Relaxed structures: CuInO2

A uniaxial stress strained CuInO2 along [0001]. Positive strain is tensile. The atoms and the rest of the lattice relaxed, so that the only stress is the imposed one.

CuInO2 (R-3m), relaxed in r2SCAN-L (VASP):
{"group": "R-3m", "cell": {"a": 3.329, "c": 17.401}, "sites": [["Cu", "3a", 0, 0, 0], ["In", "3b", 0, 0, 0.5], ["O", "6c", 0, 0, 0.1058]]}

CuInO2 (R-3m), -0.5% uniaxial strain along [0001], relaxed in r2SCAN (VASP):
{"group": "R-3m", "cell": {"a": 3.318, "c": 17.296}, "sites": [["Cu", "3a", 0, 0, 0], ["In", "3b", 0, 0, 0.5], ["O", "6c", 0, 0, 0.1058]]}

CuInO2 (R-3m), -0.5% uniaxial strain along [0001], relaxed in PBEsol (Quantum ESPRESSO):
{"group": "R-3m", "cell": {"a": 3.304, "c": 17.184}, "sites": [["Cu", "3a", 0, 0, 0], ["In", "3b", 0, 0, 0.5], ["O", "6c", 0, 0, 0.1058]]}

CuInO2 (R-3m), -0.5% uniaxial strain along [0001], relaxed in r2SCAN-L (VASP):
{"group": "R-3m", "cell": {"a": 3.335, "c": 17.314}, "sites": [["Cu", "3a", 0, 0, 0], ["In", "3b", 0, 0, 0.5], ["O", "6c", 0, 0, 0.1061]]}

CuInO2 (R-3m), +0.5% uniaxial strain along [0001], relaxed in r2SCAN (VASP):
{"group": "R-3m", "cell": {"a": 3.306, "c": 17.47}, "sites": [["Cu", "3a", 0, 0, 0], ["In", "3b", 0, 0, 0.5], ["O", "6c", 0, 0, 0.1054]]}

CuInO2 (R-3m), +0.5% uniaxial strain along [0001], relaxed in PBEsol (Quantum ESPRESSO):
{"group": "R-3m", "cell": {"a": 3.29, "c": 17.356}, "sites": [["Cu", "3a", 0, 0, 0], ["In", "3b", 0, 0, 0.5], ["O", "6c", 0, 0, 0.1053]]}

CuInO2 (R-3m), +0.5% uniaxial strain along [0001], relaxed in r2SCAN-L (VASP):
{"group": "R-3m", "cell": {"a": 3.322, "c": 17.488}, "sites": [["Cu", "3a", 0, 0, 0], ["In", "3b", 0, 0, 0.5], ["O", "6c", 0, 0, 0.1056]]}

CuInO2 (R-3m), +1% uniaxial strain along [0001], relaxed in r2SCAN (VASP):
{"group": "R-3m", "cell": {"a": 3.299, "c": 17.557}, "sites": [["Cu", "3a", 0, 0, 0], ["In", "3b", 0, 0, 0.5], ["O", "6c", 0, 0, 0.1052]]}

CuInO2 (R-3m), +1% uniaxial strain along [0001], relaxed in PBEsol (Quantum ESPRESSO):
{"group": "R-3m", "cell": {"a": 3.283, "c": 17.443}, "sites": [["Cu", "3a", 0, 0, 0], ["In", "3b", 0, 0, 0.5], ["O", "6c", 0, 0, 0.1051]]}

CuInO2 (R-3m), +1% uniaxial strain along [0001], relaxed in r2SCAN-L (VASP):
{"group": "R-3m", "cell": {"a": 3.316, "c": 17.575}, "sites": [["Cu", "3a", 0, 0, 0], ["In", "3b", 0, 0, 0.5], ["O", "6c", 0, 0, 0.1054]]}

CuInO2 (R-3m), +1% uniaxial strain along [0001], other dimensions held, relaxed in r2SCAN (VASP):
{"group": "R-3m", "cell": {"a": 3.311, "c": 17.557}, "sites": [["Cu", "3a", 0, 0, 0], ["In", "3b", 0, 0, 0.5], ["O", "6c", 0, 0, 0.1053]]}

CuInO2 (R-3m), +1% uniaxial strain along [0001], other dimensions held, relaxed in PBEsol (Quantum ESPRESSO):
{"group": "R-3m", "cell": {"a": 3.297, "c": 17.443}, "sites": [["Cu", "3a", 0, 0, 0], ["In", "3b", 0, 0, 0.5], ["O", "6c", 0, 0, 0.1052]]}

CuInO2 (R-3m), +1% uniaxial strain along [0001], other dimensions held, relaxed in r2SCAN-L (VASP):
{"group": "R-3m", "cell": {"a": 3.329, "c": 17.575}, "sites": [["Cu", "3a", 0, 0, 0], ["In", "3b", 0, 0, 0.5], ["O", "6c", 0, 0, 0.1055]]}
